Crystal record: FeIn2 (Fmmm)

This crystal was built from FeSn2 (I4/mcm) by replacing Sn by In.

Method
PBE: plane-wave DFT (VASP), gave the structure
MACE-MPA-0: machine-learned potential, relaxed for itself
rSCAN: meta-GGA DFT (VASP), at the PBE geometry
LDA (VWN): all-electron DFT (FLEUR), at the PBE geometry

Computing times, on virtual CPUs of a shared server
Method | k-points | One run
PBE (VASP) | 7×7×3 | not given
LDA (VWN) (FLEUR) | 7×7×3 | 24 min on 8 CPUs
rSCAN (VASP) | 7×7×3 | not given
MACE-MPA-0 | n/a | under 1 s on 1 CPU
One run is the wall time to compute the 12-atom cell from scratch, at fixed geometry with those k-points, plus any analysis of its bands, orbitals and charges, which differs between methods.

The relaxed crystal lies within 0.1 Å of the higher symmetry I4/mcm. In a test of crystals so near a higher symmetry, about one in twenty had stopped over 1 meV per atom short of its minimum. The density of states is a broadened average over interpolated bands, and can be 20% or more from the value at the Fermi level itself. Bulk FeIn2 was computed with one antiparallel order, which can lower its symmetry. At its relaxed geometry under PBE, the parallel order ends within 15 meV per magnetic atom, so the true order is left open.

Properties
Method | Formation energy (eV/atom) | Volume per atom (Å³) | Density of states within 0.4 eV of E_F (states/eV per atom)
PBE | 0.106 | 19.74 | 0.73
MACE-MPA-0 | 0.096 | 19.28 | n/a
rSCAN | n/a | n/a | 0.50
LDA (VWN) | n/a | n/a | 0.80

It has no band gap in PBE, and the states at the Fermi level are mainly Fe d. Local-orbital PBE in the program CP2K has no result, as it didn't converge within the allowed steps.

Stability
At 0 K, MACE-MPA-0 finds a vibration that is very soft or unstable. In PBE it is unstable against its elements.

Structure
data_FeIn2
_symmetry_space_group_name_H-M 'Fmmm'
_symmetry_Int_Tables_number 69
_cell_length_a 5.373
_cell_length_b 9.35
_cell_length_c 9.432
_cell_angle_alpha 90
_cell_angle_beta 90
_cell_angle_gamma 90
loop_
_atom_site_label
_atom_site_fract_x
_atom_site_fract_y
_atom_site_fract_z
Fe1 0.25 0.25 0.25
In1 0 0.177 0
In2 0 0 0.3219